Relaxed structures: Ca2BiS

In Ca2BiS, one S atom in 7 was replaced by O or P. All runs used one cell of 28 atoms, in which the atoms and the lattice relaxed.

Ca2BiS (R-3m), relaxed in PBEsol:
{"group": "R-3m", "cell": {"a": 4.011, "c": 23.123}, "sites": [["Bi", "3a", 0, 0, 0], ["Ca", "6c", 0, 0, 0.236], ["S", "3b", 0, 0, 0.5]]}

Ca2BiS (R-3m), relaxed in HSE03:
{"group": "R-3m", "cell": {"a": 4.074, "c": 23.322}, "sites": [["Bi", "3a", 0, 0, 0], ["Ca", "6c", 0, 0, 0.2363], ["S", "3b", 0, 0, 0.5]]}

Ca2BiS (R-3m), relaxed in HSE06:
{"group": "R-3m", "cell": {"a": 4.071, "c": 23.313}, "sites": [["Bi", "3a", 0, 0, 0], ["Ca", "6c", 0, 0, 0.2363], ["S", "3b", 0, 0, 0.5]]}

O substituting for S in Ca2BiS (R-3m), 1 in 7, relaxed in r2SCAN:
{"group": "R-3", "cell": {"a": 10.706, "c": 22.907}, "sites": [["Bi", "3a", 0, 0, 0], ["Bi", "18f", 0.0064, 0.766, 0.6658], ["Ca", "6c", 0, 0, 0.2439], ["Ca", "18f", 0.0279, 0.819, 0.4363], ["Ca", "18f", 0.0612, 0.8206, 0.9038], ["O", "3b", 0, 0, 0.5], ["S", "18f", 0.0573, 0.8161, 0.1684]]}

O substituting for S in Ca2BiS (R-3m), 1 in 7, relaxed in PBEsol:
{"group": "R-3", "cell": {"a": 10.523, "c": 22.822}, "sites": [["Bi", "3b", 0, 0, 0.5], ["Bi", "18f", 0.0121, 0.2444, 0.1657], ["Ca", "6c", 0, 0, 0.2558], ["Ca", "18f", 0.0291, 0.2094, 0.9363], ["Ca", "18f", 0.0605, 0.2403, 0.4024], ["O", "3a", 0, 0, 0], ["S", "18f", 0.0572, 0.241, 0.6691]]}

O substituting for S in Ca2BiS (R-3m), 1 in 7, relaxed in HSE03:
{"group": "R-3", "cell": {"a": 10.701, "c": 22.997}, "sites": [["Bi", "3a", 0, 0, 0], ["Bi", "18f", 0.0061, 0.7645, 0.6656], ["Ca", "6c", 0, 0, 0.2448], ["Ca", "18f", 0.0273, 0.8187, 0.4364], ["Ca", "18f", 0.0615, 0.8209, 0.9034], ["O", "3b", 0, 0, 0.5], ["S", "18f", 0.0575, 0.8163, 0.1687]]}

O substituting for S in Ca2BiS (R-3m), 1 in 7, relaxed in HSE06:
{"group": "R-3", "cell": {"a": 10.699, "c": 22.979}, "sites": [["Bi", "3b", 0, 0, 0.5], ["Bi", "18f", 0.0053, 0.2415, 0.1656], ["Ca", "6c", 0, 0, 0.255], ["Ca", "18f", 0.0269, 0.2084, 0.9364], ["Ca", "18f", 0.0618, 0.2407, 0.4035], ["O", "3a", 0, 0, 0], ["S", "18f", 0.0576, 0.2412, 0.6687]]}

P substituting for S in Ca2BiS (R-3m), 1 in 7, relaxed in r2SCAN:
28
Lattice="4.0589 4.8368 7.8441 -1.9943 5.9112 -7.7838 -6.0802 1.2204 7.8357" pbc="T T T"
Ca -2.072 5.953 -2.223
Bi -1.756 3.637 -0.011
Bi -7.477 7.311 0.045
Bi -4.244 7.225 0.125
Bi -0.401 7.509 0.06
Ca -1.95 1.219 2.211
Ca 2.048 8.323 2.209
Ca -4.039 4.77 2.263
Ca -0.115 4.896 2.454
Ca -2.097 8.373 2.509
Ca -6.03 8.395 2.63
P 2.022 5.985 3.822
S -3.976 2.361 3.856
S 0.075 9.575 3.921
S -0.064 2.432 3.993
S -6.06 6.003 3.983
S -2.138 5.997 4.068
S -4.015 9.565 4.097
Ca -6.116 3.533 5.282
Ca 2.055 3.749 5.511
Ca -1.878 10.685 5.531
Ca -2.071 3.617 5.649
Ca 0.117 7.144 5.576
Ca -4.119 7.192 5.787
Bi -1.875 8.236 7.835
Bi -4.648 4.49 7.906
Bi 0.135 4.701 7.884
Ca -2.033 5.984 10.082

P substituting for S in Ca2BiS (R-3m), 1 in 7, relaxed in PBEsol:
28
Lattice="3.968 4.7104 7.8503 -2.0453 5.7998 -7.767 -5.9386 1.2634 7.7929" pbc="T T T"
Ca -2.099 5.815 -2.265
Bi -1.819 3.522 -0.001
Bi -7.487 7.155 0.015
Bi -4.195 7.089 0.095
Bi -0.397 7.11 0.085
Ca -1.914 1.188 2.217
Ca 1.966 8.124 2.243
Ca -3.966 4.743 2.332
Ca -2.108 8.241 2.442
Ca -0.119 4.766 2.472
Ca -6.001 8.306 2.55
S -3.907 2.369 3.839
P 1.957 5.839 3.883
S -5.978 5.945 3.947
S -0.013 9.377 3.892
S -0.073 2.374 4.004
S -2.12 5.925 4.051
S -4.021 9.412 4.058
Ca -5.987 3.528 5.318
Ca 0.049 7.02 5.508
Ca -1.953 10.532 5.476
Ca -2.073 3.586 5.612
Ca 1.987 3.618 5.594
Ca -4.067 7.113 5.747
Bi -1.746 8.212 7.819
Bi -4.487 4.616 7.874
Bi -0.015 4.724 7.866
Ca -2.039 5.917 10.083

P substituting for S in Ca2BiS (R-3m), 1 in 7, relaxed in HSE03:
28
Lattice="4.0608 4.851 7.8693 -1.9808 5.9118 -7.8059 -6.0836 1.216 7.866" pbc="T T T"
Ca -2.065 5.955 -2.252
Bi -1.733 3.669 -0.013
Bi -4.216 7.222 0.133
Bi -7.438 7.315 0.053
Bi -0.457 7.543 0.059
Ca -1.948 1.229 2.204
Ca 2.044 8.333 2.207
Ca -4.038 4.768 2.277
Ca -0.113 4.904 2.473
Ca -2.092 8.378 2.552
Ca -6.012 8.393 2.655
P 2.026 5.999 3.83
S -3.971 2.359 3.872
S 0.085 9.589 3.933
S -0.061 2.436 3.998
S -6.05 6.002 4.004
S -2.135 5.997 4.095
S -4.005 9.572 4.128
Ca -6.114 3.529 5.294
Ca 2.062 3.767 5.522
Ca 0.13 7.152 5.605
Ca -1.859 10.695 5.554
Ca -2.061 3.615 5.673
Ca -4.114 7.19 5.822
Bi -4.659 4.461 7.94
Bi 0.148 4.686 7.916
Bi -1.874 8.248 7.865
Ca -2.029 5.993 10.116

P substituting for S in Ca2BiS (R-3m), 1 in 7, relaxed in HSE06:
28
Lattice="4.0623 4.8546 7.8551 -1.9722 5.9127 -7.7945 -6.0873 1.2096 7.8572" pbc="T T T"
Ca -2.058 5.958 -2.236
Bi -1.731 3.663 -0.013
Bi -4.221 7.224 0.136
Bi -7.42 7.324 0.055
Bi -0.445 7.57 0.058
Ca -1.948 1.226 2.201
Ca 2.051 8.338 2.197
Ca -4.04 4.762 2.266
Ca -0.116 4.906 2.466
Ca -2.087 8.374 2.55
Ca -6.006 8.39 2.659
P 2.028 6.002 3.816
S -3.972 2.354 3.867
S 0.095 9.59 3.928
S -0.062 2.436 3.992
S -6.049 6 4.002
S -2.134 5.994 4.088
S -3.997 9.572 4.123
Ca -6.117 3.524 5.282
Ca 2.065 3.772 5.505
Ca -1.847 10.689 5.55
Ca 0.137 7.15 5.602
Ca -2.06 3.611 5.668
Ca -4.109 7.188 5.815
Bi -4.669 4.45 7.929
Bi 0.159 4.672 7.903
Bi -1.879 8.239 7.852
Ca -2.026 5.989 10.097
